Relaxed structures: Ba2V2O7

In Ba2V2O7, one Ba atom in 6 was replaced by K or Pb. All runs used one cell of 33 atoms, in which the atoms and the lattice relaxed.

K substituting for Ba in Ba2V2O7 (C2/m), 1 in 6, spin-polarized, relaxed in r2SCAN:
{"group": "C2", "cell": {"a": 13.901, "b": 10.03, "c": 8.767, "beta": 99.5}, "sites": [["Ba", "2b", 0, 0.9639, 0.5], ["Ba", "4c", 0.1613, 0.4579, 0.1736], ["Ba", "4c", 0.1739, 0.8756, 0.1741], ["K", "2b", 0, 0.3722, 0.5], ["O", "2a", 0, 0.1486, 0], ["O", "4c", 0.0035, 0.8045, 0.7503], ["O", "4c", 0.0117, 0.5296, 0.7579], ["O", "4c", 0.0457, 0.1631, 0.6962], ["O", "4c", 0.1245, 0.6714, 0.9842], ["O", "4c", 0.1613, 0.2998, 0.9282], ["O", "4c", 0.168, 0.0239, 0.9173], ["O", "4c", 0.1688, 0.0338, 0.4156], ["O", "4c", 0.1739, 0.6736, 0.6813], ["O", "4c", 0.1747, 0.3094, 0.426], ["O", "4c", 0.2013, 0.6657, 0.3617], ["V", "4c", 0.0768, 0.67, 0.7949], ["V", "4c", 0.0946, 0.1594, 0.8821], ["V", "4c", 0.2412, 0.17, 0.4535]]}

K substituting for Ba in Ba2V2O7 (C2/m), 1 in 6, spin-polarized, relaxed in PBEsol:
{"group": "C2", "cell": {"a": 13.895, "b": 10.09, "c": 8.644, "beta": 99.4}, "sites": [["Ba", "2b", 0, 0.9675, 0.5], ["Ba", "4c", 0.1622, 0.4626, 0.1692], ["Ba", "4c", 0.172, 0.8713, 0.1726], ["K", "2b", 0, 0.3698, 0.5], ["O", "2a", 0, 0.1555, 0], ["O", "4c", 0.0011, 0.8044, 0.7441], ["O", "4c", 0.0067, 0.5302, 0.756], ["O", "4c", 0.0496, 0.1624, 0.6949], ["O", "4c", 0.1225, 0.6722, 0.9815], ["O", "4c", 0.1637, 0.3012, 0.9294], ["O", "4c", 0.1672, 0.0333, 0.4094], ["O", "4c", 0.1684, 0.668, 0.6723], ["O", "4c", 0.1686, 0.026, 0.9249], ["O", "4c", 0.1746, 0.3077, 0.4153], ["O", "4c", 0.2088, 0.6653, 0.3576], ["V", "4c", 0.0731, 0.669, 0.7898], ["V", "4c", 0.0964, 0.1617, 0.8847], ["V", "4c", 0.2399, 0.1683, 0.4514]]}

K substituting for Ba in Ba2V2O7 (C2/m), 1 in 6, spin-polarized, relaxed in r2SCAN+rVV10:
{"group": "C2", "cell": {"a": 13.637, "b": 9.583, "c": 8.813, "beta": 99.25}, "sites": [["Ba", "2b", 0, 0.9519, 0.5], ["Ba", "4c", 0.1584, 0.445, 0.1843], ["Ba", "4c", 0.1776, 0.8867, 0.1788], ["K", "2b", 0, 0.3827, 0.5], ["O", "2a", 0, 0.1305, 0], ["O", "4c", 0.0101, 0.8125, 0.7669], ["O", "4c", 0.0221, 0.5273, 0.7632], ["O", "4c", 0.0352, 0.1639, 0.694], ["O", "4c", 0.1287, 0.669, 0.0008], ["O", "4c", 0.1577, 0.3003, 0.9246], ["O", "4c", 0.1695, 0.0144, 0.9001], ["O", "4c", 0.1728, 0.03, 0.437], ["O", "4c", 0.1767, 0.6676, 0.3712], ["O", "4c", 0.1773, 0.317, 0.456], ["O", "4c", 0.1916, 0.6838, 0.7076], ["V", "4c", 0.0863, 0.6736, 0.8114], ["V", "4c", 0.0914, 0.1533, 0.8749], ["V", "4c", 0.2462, 0.1732, 0.4594]]}

Pb substituting for Ba in Ba2V2O7 (C2/m), 1 in 6, relaxed in r2SCAN:
{"group": "C2", "cell": {"a": 13.832, "b": 10.033, "c": 8.643, "beta": 99.2}, "sites": [["Ba", "2b", 0, 0.9583, 0.5], ["Ba", "4c", 0.1621, 0.4598, 0.177], ["Ba", "4c", 0.1676, 0.8748, 0.1618], ["O", "2a", 0, 0.153, 0], ["O", "4c", 0.0019, 0.8024, 0.7492], ["O", "4c", 0.0115, 0.5263, 0.7399], ["O", "4c", 0.0423, 0.1758, 0.6848], ["O", "4c", 0.1219, 0.6639, 0.9792], ["O", "4c", 0.1604, 0.3023, 0.423], ["O", "4c", 0.1624, 0.301, 0.9286], ["O", "4c", 0.1631, 0.0273, 0.9042], ["O", "4c", 0.1723, 0.0265, 0.4174], ["O", "4c", 0.1752, 0.6836, 0.6756], ["O", "4c", 0.2087, 0.6702, 0.3573], ["Pb", "2b", 0, 0.3569, 0.5], ["V", "4c", 0.0753, 0.6674, 0.7872], ["V", "4c", 0.0936, 0.1654, 0.8764], ["V", "4c", 0.2365, 0.1692, 0.4551]]}

Pb substituting for Ba in Ba2V2O7 (C2/m), 1 in 6, relaxed in PBEsol:
{"group": "C2", "cell": {"a": 13.81, "b": 10.024, "c": 8.548, "beta": 98.96}, "sites": [["Ba", "2b", 0, 0.9616, 0.5], ["Ba", "4c", 0.1622, 0.4624, 0.1752], ["Ba", "4c", 0.1674, 0.8717, 0.1624], ["O", "2a", 0, 0.1566, 0], ["O", "4c", 0.0003, 0.8024, 0.7445], ["O", "4c", 0.0091, 0.5255, 0.7369], ["O", "4c", 0.0453, 0.1749, 0.6843], ["O", "4c", 0.1189, 0.6643, 0.979], ["O", "4c", 0.1602, 0.3035, 0.4185], ["O", "4c", 0.1643, 0.3021, 0.9306], ["O", "4c", 0.1644, 0.0273, 0.9098], ["O", "4c", 0.17, 0.0268, 0.4128], ["O", "4c", 0.1737, 0.681, 0.6733], ["O", "4c", 0.2126, 0.6691, 0.3554], ["Pb", "2b", 0, 0.3564, 0.5], ["V", "4c", 0.0733, 0.6669, 0.7845], ["V", "4c", 0.0952, 0.1661, 0.8786], ["V", "4c", 0.235, 0.1688, 0.4534]]}

Pb substituting for Ba in Ba2V2O7 (C2/m), 1 in 6, relaxed in r2SCAN+rVV10:
{"group": "C2", "cell": {"a": 13.683, "b": 9.757, "c": 8.698, "beta": 99.32}, "sites": [["Ba", "2b", 0, 0.9515, 0.5], ["Ba", "4c", 0.1616, 0.4523, 0.179], ["Ba", "4c", 0.1688, 0.8825, 0.1629], ["O", "2a", 0, 0.1457, 0], ["O", "4c", 0.0036, 0.806, 0.7581], ["O", "4c", 0.0148, 0.5233, 0.7464], ["O", "4c", 0.0365, 0.176, 0.6831], ["O", "4c", 0.1264, 0.6637, 0.9851], ["O", "4c", 0.1608, 0.3021, 0.9239], ["O", "4c", 0.1626, 0.3073, 0.4361], ["O", "4c", 0.1631, 0.0223, 0.8946], ["O", "4c", 0.1736, 0.0243, 0.4263], ["O", "4c", 0.1792, 0.687, 0.6824], ["O", "4c", 0.1988, 0.6705, 0.3573], ["Pb", "2b", 0, 0.3643, 0.5], ["V", "4c", 0.0786, 0.6686, 0.7948], ["V", "4c", 0.0914, 0.163, 0.8717], ["V", "4c", 0.2395, 0.1704, 0.46]]}
